Relaxed structures: CoMnS3

Films of CoMnS3 with (100) faces were cut to different thicknesses. Each has the bulk's composition, and bare surfaces. Indices refer to the conventional cell of the ordered crystal (P21/m). The in-plane lattice was held at the bulk's, and all atoms relaxed.

CoMnS3 (P21/m), spin-polarized, relaxed in r2SCAN (doubtful):
{"group": "P2_1/m", "cell": {"a": 5.851, "b": 3.417, "c": 8.432, "beta": 104.25}, "sites": [["Co", "2e", 0.2352, 0.75, 0.4906], ["Mn", "2e", 0.3612, 0.75, 0.8375], ["S", "2e", 0.0281, 0.25, 0.3551], ["S", "2e", 0.2525, 0.25, 0.9965], ["S", "2e", 0.4639, 0.25, 0.6423]]}

The (100) surface of CoMnS3 (P21/m), 11.3 Å film, spin-polarized, relaxed in PBEsol:
20
Lattice="3.2636 0 0 0 7.7876 0 0 0 23.9314" pbc="T T F"
S 2.448 2.054 6.595
S 2.448 6.718 7.071
Mn 0.816 0.405 7.182
Co 0.816 2.748 8.045
S 2.448 3.749 9.026
S 0.816 1.027 9.342
Co 2.448 1.953 10.417
S 0.816 6.037 10.594
Mn 2.448 4.574 11.197
S 0.816 2.993 11.753
S 2.448 0.531 12.178
Mn 0.816 6.738 12.734
S 2.448 5.275 13.337
Co 0.816 1.572 13.514
S 2.448 2.497 14.589
S 0.816 7.563 14.905
Co 2.448 0.777 15.887
Mn 2.448 3.12 16.749
S 0.816 4.594 16.861
S 0.816 1.47 17.336

The (100) surface of CoMnS3 (P21/m), 11.3 Å film, spin-polarized, relaxed in r2SCAN (doubtful):
20
Lattice="3.4174 0 0 0 8.4279 0 0 0 23.9314" pbc="T T F"
S 2.563 2.13 6.568
Mn 0.854 0.375 7.09
S 2.563 7.327 7.086
Co 0.854 2.91 7.916
S 2.563 3.917 8.923
S 0.854 1.299 9.352
Co 2.563 2.157 10.467
S 0.854 6.469 10.56
Mn 2.563 4.965 11.157
S 0.854 3.161 11.75
S 2.563 0.653 12.181
Mn 0.854 7.277 12.775
S 2.563 5.773 13.372
Co 0.854 1.657 13.464
S 2.563 2.515 14.579
S 0.854 8.325 15.008
Co 2.563 0.904 16.016
Mn 2.563 3.439 16.841
S 0.854 4.915 16.846
S 0.854 1.684 17.363

The (100) surface of CoMnS3 (P21/m), 17.0 Å film, spin-polarized, relaxed in PBEsol:
30
Lattice="3.2636 0 0 0 7.7876 0 0 0 29.5893" pbc="T T F"
S 2.448 2.04 6.602
S 2.448 6.706 7.08
Mn 0.816 0.392 7.19
Co 0.816 2.732 8.053
S 2.448 3.75 9.017
S 0.816 1.018 9.351
Co 2.448 1.949 10.418
S 0.816 6.031 10.6
Mn 2.448 4.563 11.201
S 0.816 2.998 11.771
S 2.448 0.538 12.179
Mn 0.816 6.724 12.744
S 2.448 5.266 13.342
Co 0.816 1.518 13.505
S 2.448 2.309 14.702
S 0.816 7.582 14.887
Co 2.448 0.585 16.085
S 0.816 4.625 16.247
Mn 2.448 3.167 16.845
S 0.816 1.565 17.41
S 2.448 6.893 17.818
Mn 0.816 5.328 18.389
S 2.448 3.86 18.99
Co 0.816 0.155 19.171
S 2.448 1.085 20.238
S 0.816 6.141 20.572
Co 2.448 7.159 21.537
Mn 2.448 1.711 22.399
S 0.816 3.185 22.509
S 0.816 0.063 22.987

The (100) surface of CoMnS3 (P21/m), 17.0 Å film, spin-polarized, relaxed in r2SCAN (doubtful):
30
Lattice="3.4174 0 0 0 8.4279 0 0 0 29.5893" pbc="T T F"
S 2.563 2.085 6.564
Mn 0.854 0.334 7.096
S 2.563 7.287 7.094
Co 0.854 2.861 7.914
S 2.563 3.872 8.913
S 0.854 1.252 9.356
Co 2.563 2.115 10.466
S 0.854 6.421 10.539
Mn 2.563 4.908 11.141
S 0.854 3.125 11.756
S 2.563 0.622 12.179
Mn 0.854 7.23 12.742
S 2.563 5.736 13.346
Co 0.854 1.561 13.462
S 2.563 2.403 14.645
S 0.854 8.301 14.944
Co 2.563 0.715 16.127
S 0.854 4.968 16.244
Mn 2.563 3.474 16.847
S 0.854 1.655 17.411
S 2.563 7.579 17.833
Mn 0.854 5.796 18.449
Co 0.854 0.161 19.123
S 2.563 4.283 19.051
S 2.563 1.024 20.233
S 0.854 6.832 20.676
Co 2.563 7.843 21.675
Mn 2.563 1.942 22.493
S 0.854 3.417 22.496
S 0.854 0.191 23.025

The (100) surface of CoMnS3 (P21/m), 22.6 Å film, spin-polarized, relaxed in PBEsol:
40
Lattice="3.2636 0 0 0 7.7876 0 0 0 35.2472" pbc="T T F"
S 2.448 2.025 6.606
S 2.448 6.69 7.082
Mn 0.816 0.376 7.193
Co 0.816 2.716 8.057
S 2.448 3.736 9.021
S 0.816 1.002 9.354
Co 2.448 1.933 10.42
S 0.816 6.018 10.608
Mn 2.448 4.549 11.205
S 0.816 2.984 11.772
S 2.448 0.523 12.181
Mn 0.816 6.709 12.753
S 2.448 5.251 13.346
Co 0.816 1.504 13.504
S 2.448 2.303 14.695
S 0.816 7.581 14.892
Co 2.448 0.583 16.088
S 0.816 4.619 16.253
Mn 2.448 3.156 16.848
S 0.816 1.573 17.43
S 2.448 6.897 17.817
Mn 0.816 5.313 18.399
S 2.448 3.851 18.994
Co 0.816 0.099 19.159
S 2.448 0.888 20.355
S 0.816 6.167 20.552
Co 2.448 6.966 21.743
S 0.816 3.219 21.901
Mn 2.448 1.761 22.495
S 0.816 0.159 23.066
S 2.448 5.486 23.475
Mn 0.816 3.921 24.043
S 2.448 2.452 24.64
Co 0.816 6.537 24.827
S 2.448 7.468 25.893
S 0.816 4.734 26.226
Co 2.448 5.754 27.191
Mn 2.448 0.307 28.054
S 0.816 1.78 28.165
S 0.816 6.445 28.641

The (100) surface of CoMnS3 (P21/m), 22.6 Å film, spin-polarized, relaxed in r2SCAN (doubtful):
40
Lattice="3.4174 0 0 0 8.4279 0 0 0 35.2472" pbc="T T F"
S 2.563 2.035 6.557
Mn 0.854 0.285 7.089
S 2.563 7.237 7.089
Co 0.854 2.813 7.906
S 2.563 3.824 8.905
S 0.854 1.205 9.349
Co 2.563 2.068 10.459
S 0.854 6.373 10.531
Mn 2.563 4.861 11.133
S 0.854 3.077 11.749
S 2.563 0.573 12.171
Mn 0.854 7.183 12.736
S 2.563 5.691 13.339
Co 0.854 1.512 13.456
S 2.563 2.352 14.634
S 0.854 8.254 14.942
Co 2.563 0.67 16.122
S 0.854 4.912 16.22
Mn 2.563 3.414 16.838
S 0.854 1.618 17.417
S 2.563 7.548 17.83
Mn 0.854 5.752 18.409
S 2.563 4.254 19.027
Co 0.854 0.068 19.125
S 2.563 0.912 20.305
S 0.854 6.815 20.613
Co 2.563 7.654 21.792
S 0.854 3.475 21.908
Mn 2.563 1.983 22.511
S 0.854 0.166 23.076
S 2.563 6.089 23.498
Mn 0.854 4.305 24.115
S 2.563 2.794 24.716
Co 0.854 7.098 24.788
S 2.563 7.961 25.898
S 0.854 5.342 26.342
Co 2.563 6.353 27.341
Mn 2.563 0.453 28.158
S 0.854 1.929 28.159
S 0.854 7.131 28.69
